Computed properties of Mn2STe (Cm)

Mn2STe was built from Cd2STe (Cm; itself made from CdS by substitution) by replacing Cd by Mn.

The geometry is from PBE (VASP, 500 eV cutoff) under symmetry constraints. Single-point runs followed with r2SCAN+rVV10 (VASP) and RPBE (GPAW). Values from the machine-learned potential PET-OMat-S follow a separate relaxation.

Computing times, on virtual CPUs of a shared server
Method | k-points | One run
PBE (VASP) | 9×6×9 | 4.2 min on 16 CPUs
r2SCAN+rVV10 (VASP) | 9×6×9 | 10 min on 16 CPUs
PET-OMat-S | n/a | under 1 s on 1 CPU
One run is the wall time to compute the 8-atom cell from scratch, at fixed geometry with those k-points, plus any analysis of its bands, orbitals and charges, which differs between methods.

The density of states is a broadened average over interpolated bands, and can be 20% or more from the value at the Fermi level itself. The orbitals' densities at the program's own Fermi level add up to more than the PBE density of states. Two such values in three are over 10% too low, and some by half. Spin-orbit coupling is left out of the properties listed below, though the crystal holds Te. The formation energy's elemental references include antiferromagnetic fcc Mn and the S8 molecule. The spins were started parallel, and another order may lie lower.

The crystal is monoclinic (Cm). Its primitive cell in extended XYZ format, in Å:
8
Lattice="0 4.2327 0 -3.438 0 6.5207 4.3438 -2.1164 6.5216" pbc="T T T"
S 2.537 2.116 8.309
S -1.812 2.116 8.787
Mn 0.228 2.116 7.397
Mn 2.143 2.116 10.694
Mn 1.779 0 3.518
Mn -0.621 2.116 1.208
Te 0.067 0 5.674
Te 0.662 0 11.5

Band gap (eV): PBE gives 0.00, r2SCAN+rVV10 gives 0.53, RPBE gives 0.00
Formation energy (eV/atom): PBE gives −0.246, PET-OMat-S gives −0.268
Spin moment per atom (μB): PBE gives 2.47, r2SCAN+rVV10 gives 2.50, RPBE gives 2.48
Volume per atom (Å³): PBE gives 26.85, PET-OMat-S gives 26.72
Bulk modulus (GPa): PET-OMat-S gives 36
Density of states at E_F (states/eV per atom): PBE gives 0.36, RPBE gives 0.25

It has no band gap in PBE, and the states at the Fermi level are mainly Mn d.

At 0 K, PET-OMat-S finds no imaginary vibration in a supercell of 16 atoms.